Computed properties of Ba3CdSb2O9 (P-3m1)

Ba3CdSb2O9 was modelled from Ba3CdTa2O9 (P-3m1) by replacing Ta by Sb.

How was it computed?
We optimised the atoms and lattice with plane-wave PBE in GPAW, keeping the symmetry. We then ran the hybrid HSE06 (VASP) and LDA (ABINIT) on the result. For comparison we relaxed it with the machine-learned potential SevenNet-0.

Computing times, on virtual CPUs of a shared server
Method | k-points | One run
PBE (GPAW) | 5×5×4 | 6.6 min on 4 CPUs
LDA (ABINIT) | 5×5×4 | not given
HSE06 (VASP) | 3×3×2 | not given
SevenNet-0 | n/a | under 1 s on 1 CPU
One run is the wall time to compute the 15-atom cell from scratch, at fixed geometry with those k-points, plus any analysis of its bands, orbitals and charges, which differs between methods.

Where are the atoms?
The crystal is trigonal (P-3m1). Its primitive cell in POSCAR format:
Ba3CdSb2O9
1.0
2.9699 5.1439 0
-5.9397 0 0
0 0 7.3357
O Cd Ba Sb
9 1 3 2
Direct
0.3499 0.175 0.6864
0.825 0.6501 0.6864
0.175 0.3499 0.3136
0 0.5 0
0.175 0.825 0.3136
0.6501 0.825 0.3136
0.825 0.175 0.6864
0.5 0 0
0.5 0.5 0
0 0 0.5
0.6667 0.3333 0.3416
0 0 0
0.3333 0.6667 0.6584
0.3333 0.6667 0.1664
0.6667 0.3333 0.8336

Cd has 6 O at 2.26 Å; Sb has 6 O at 1.95 to 2.10 Å.

What does the calculation predict?
Property | Method and value
Band gap (eV) | PBE gives 0.15, HSE06 gives 1.50, LDA gives 0.00
Formation energy (eV/atom) | PBE gives −2.001
Volume per atom (Å³) | PBE gives 14.94, SevenNet-0 gives 15.03
Bulk modulus (GPa) | SevenNet-0 gives 112

In VASP, PBE gives a band gap of 0.00 eV. mBJ in the program VASP has no result, as it failed a test of convergence.

What is known of its stability?
At 0 K, SevenNet-0 finds no imaginary vibration in a supercell of 60 atoms.